ZrGe2S2O4 (P1)

This crystal was derived from SnGe2O6 (C2; itself made from GeO2 by substitution) by replacing 33.3% of the O by S in an ordered pattern, then replacing Sn by Zr.

Method
Structure relaxed by r2SCAN in the program VASP. Also run on that structure: the hybrid HSE06@PBE (GPAW). Relaxed separately: PBEsol (VASP).

Computing times, on virtual CPUs of a shared server
Method | k-points | One run
r2SCAN (VASP) | 6×6×5 | not given
r2SCAN (GPAW) | 6×6×5 | 19 min on 8 CPUs
PBEsol (VASP) | 6×6×5 | not given
SCAN (GPAW) | 6×6×5 | 21 min on 8 CPUs
HSE06@PBE (GPAW) | 4×4×3 | 8.9 min on 4 CPUs
One run is the wall time to compute the 9-atom cell from scratch, at fixed geometry with those k-points, plus any analysis of its bands, orbitals and charges, which differs between methods.

The cell's proportions changed by 23% as it relaxed. The HSE06@PBE k-mesh misses a band edge, which was reached by a step of 0.12 eV along the r2SCAN bands. The formation energy's elemental references include the S8 molecule.

Structure
The crystal is triclinic (P1). Its primitive cell in POSCAR format:
ZrGe2S2O4
1.0
-0.3695 -5.4969 2.0612
-0.2432 -5.8637 -2.8273
5.7253 0.3538 -0.1547
O S Ge Zr
4 2 2 1
Direct
0.6386 0.1715 0.8279
0.0508 0.6201 0.1135
0.4239 0.1302 0.3824
0.9915 0.6505 0.6106
0.6701 0.4579 0.3196
0.2695 0.981 0.8296
0.5855 0.9637 0.6616
0.0318 0.4605 0.3318
0.3383 0.5646 0.9229

Zr has 3 O at 1.93 to 2.31 and 2 S at 2.54 to 2.59 Å; Ge has 3 O at 1.75 to 1.88 and 1 S at 2.13 Å.

Stability
At 0 K, the machine-learned potential SevenNet-l3i5 finds no imaginary vibration in a supercell of 72 atoms.

Properties
Method | Band gap (eV) | Formation energy (eV/atom) | Volume per atom (Å³) | Harmonic-mean hole mass (m_e)
r2SCAN | 2.75 | −1.782 | 17.50 | 1.74
HSE06@PBE | 3.66 | n/a | n/a | n/a
PBEsol | 2.32 | −1.648 | 17.26 | 1.73

In r2SCAN the gap is indirect; the valence edge is mainly S p; the conduction edge is mainly Zr d.